Relaxed structures: Ge2BiSb3Te8

One point defect at a time was put into Ge2BiSb3Te8: Sb-on-Ge antisite (site 1 of 2); Te vacancy (site 6 of 8); Te vacancy (site 8 of 8). The perfect cell has 28 atoms. Its lattice was held, and the atoms relaxed.

A neutral Sb-on-Ge antisite (site 1 of 2) in Ge2BiSb3Te8 (Pm), 28-atom cell, relaxed in rev-vdW-DF2 (VASP):
28
Lattice="0 8.5945 0 7.4624 -4.2972 -0.0028 -4.9698 0 -13.7756" pbc="T T T"
Bi 2.489 0 -13.722
Te -0.064 0 -11.902
Te -3.675 2.119 -11.867
Te -0.032 4.297 -11.92
Te -3.675 6.475 -11.867
Sb 1.247 -2.16 -9.912
Sb 1.247 2.16 -9.912
Sb -2.475 4.297 -9.818
Sb -2.483 0 -9.741
Te 2.468 0 -8.169
Te 2.442 4.297 -8.162
Te -1.205 2.173 -8.126
Te -1.205 6.422 -8.126
Te 3.686 -2.083 -5.509
Te 0.089 0 -5.47
Te 3.686 2.083 -5.509
Te 0.009 4.297 -5.401
Ge 4.971 0 -4.008
Ge 1.251 2.158 -3.981
Sb 4.966 4.297 -3.993
Ge 1.251 6.436 -3.981
Te 6.205 -2.103 -1.907
Te 2.522 0 -1.911
Te 6.205 2.103 -1.907
Te 2.477 4.297 -1.879
Sb 3.737 -2.143 -0.158
Sb 3.737 2.143 -0.158
Bi -0.008 0 -0.105

A neutral Te vacancy (site 6 of 8) in Ge2BiSb3Te8 (Pm), 28-atom cell, relaxed in rev-vdW-DF2 (VASP):
27
Lattice="0 8.5945 0 7.4624 -4.2972 -0.0028 -4.9698 0 -13.7756" pbc="T T T"
Te -0.066 -0.019 -11.917
Te -0.066 4.316 -11.917
Te -3.716 2.149 -11.832
Te -3.657 6.446 -11.718
Sb 1.399 2.149 -10.059
Sb 1.165 -2.149 -9.817
Sb -2.41 0.321 -9.659
Sb -2.41 3.976 -9.659
Te 2.513 -0.003 -8.202
Te 2.513 4.3 -8.202
Te -1.289 6.446 -8.15
Te 3.723 -2.149 -5.451
Te -0.029 0.023 -5.47
Te 3.728 2.149 -5.454
Te -0.029 4.274 -5.47
Ge 1.24 2.149 -4.069
Ge 1.224 6.446 -4.071
Ge 4.965 -0.011 -4.031
Ge 4.965 4.308 -4.031
Te 6.229 -2.149 -1.906
Te 2.488 0.018 -1.906
Te 6.136 2.149 -1.884
Te 2.488 4.279 -1.906
Sb 3.793 -2.149 -0.294
Sb 3.7 2.149 -0.097
Bi -0.003 4.355 -0.025
Bi -0.003 8.537 -0.025

A neutral Te vacancy (site 8 of 8) in Ge2BiSb3Te8 (Pm), 28-atom cell, relaxed in rev-vdW-DF2 (VASP):
27
Lattice="0 8.5945 0 7.4624 -4.2972 -0.0028 -4.9698 0 -13.7756" pbc="T T T"
Te -3.709 6.446 -11.995
Te -0.072 -0.003 -11.911
Te -0.072 4.301 -11.911
Te -3.685 2.149 -11.841
Sb 1.232 -2.149 -9.97
Sb 1.316 2.149 -9.966
Sb -2.492 -0.01 -9.764
Sb -2.492 4.307 -9.764
Te 2.441 -0.003 -8.188
Te 2.441 4.3 -8.188
Te -1.213 2.149 -8.14
Te -1.198 6.446 -8.115
Te 3.69 -2.149 -5.452
Te -0.012 0.01 -5.379
Te 3.694 2.149 -5.402
Te -0.012 4.287 -5.379
Ge 4.925 0.007 -3.986
Ge 4.925 4.29 -3.986
Ge 1.242 6.446 -4.013
Ge 1.265 2.149 -3.931
Te 6.201 2.149 -1.883
Te 2.522 -0.063 -1.838
Te 2.522 4.36 -1.838
Sb 3.724 2.149 -0.276
Sb 4.159 -2.149 -0.242
Bi 7.389 -4.201 -0.041
Bi 7.389 -0.096 -0.041
